Ga4Sc2AlInO12 (P1)

This crystal was built from GaAlO3 (Cm; itself made from Ga2O3 by substitution) by replacing 50% of the Al by Sc in an ordered pattern, then replacing 50% of the Al by In in an ordered pattern.

Structure relaxed by PBEsol in a DFT program. Also run on that structure: the hybrid HSE06+D3(BJ)-ATM. Relaxed separately: the machine-learned potential SevenNet-0.

Computing times, on virtual CPUs of a shared Intel Xeon (Granite Rapids) server
Method | k-points | One run
PBEsol | 4×3×4 | 3.4 min on 1 CPU
r2SCAN | 4×3×4 | 82 s on 2 CPUs
HSE06+D3(BJ)-ATM | 2×2×2 | 8.5 min on 1 CPU
SevenNet-0 | n/a | 1 s on 1 CPU
One run is the wall time to compute the 20-atom cell from scratch, at fixed geometry with those k-points, plus any analysis of its bands, orbitals and charges, which differs between methods.

The crystal is triclinic (P1). Its primitive cell in POSCAR format:
Ga4Sc2AlInO12
1.0
-2.9229 0.6196 -5.575
2.0492 -6.1186 0.0397
-6.713 -0.0631 -0.0658
O In Sc Al Ga
12 1 2 1 4
Direct
0.8798 0.0276 0.7524
0.3826 0.0248 0.7477
0.1417 0.9955 0.2633
0.5946 0.9928 0.2581
0.6946 0.6379 0.4244
0.2085 0.6468 0.4104
0.8064 0.3259 0.5513
0.3051 0.3415 0.5585
0.0175 0.2938 0.1123
0.5288 0.3312 0.1086
0.4529 0.6807 0.9156
0.9782 0.6694 0.8975
0.8282 0.6795 0.681
0.3316 0.6866 0.6855
0.8561 0.8444 0.2115
0.3507 0.8241 0.2089
0.6667 0.3097 0.3095
0.1802 0.3137 0.309
0.6455 0.1871 0.8013
0.1501 0.187 0.7932

At 0 K, PBEsol finds no imaginary vibration at the zone centre. Its PBEsol energy of mixing from Ga2ScAlO6 and Ga2ScInO6 in the P1 structure is −17 meV/atom.

Method | Band gap (eV) | Formation energy (eV/atom) | Volume per atom (Å³) | Bulk modulus (GPa)
PBEsol | 2.66 | −2.393 | 11.42 | 152
HSE06+D3(BJ)-ATM | 4.49 | n/a | n/a | n/a
SevenNet-0 | n/a | −2.369 | 11.84 | 141

In PBEsol the gap is indirect; the valence edge is mainly O p; the conduction edge is mainly Ga s and O s.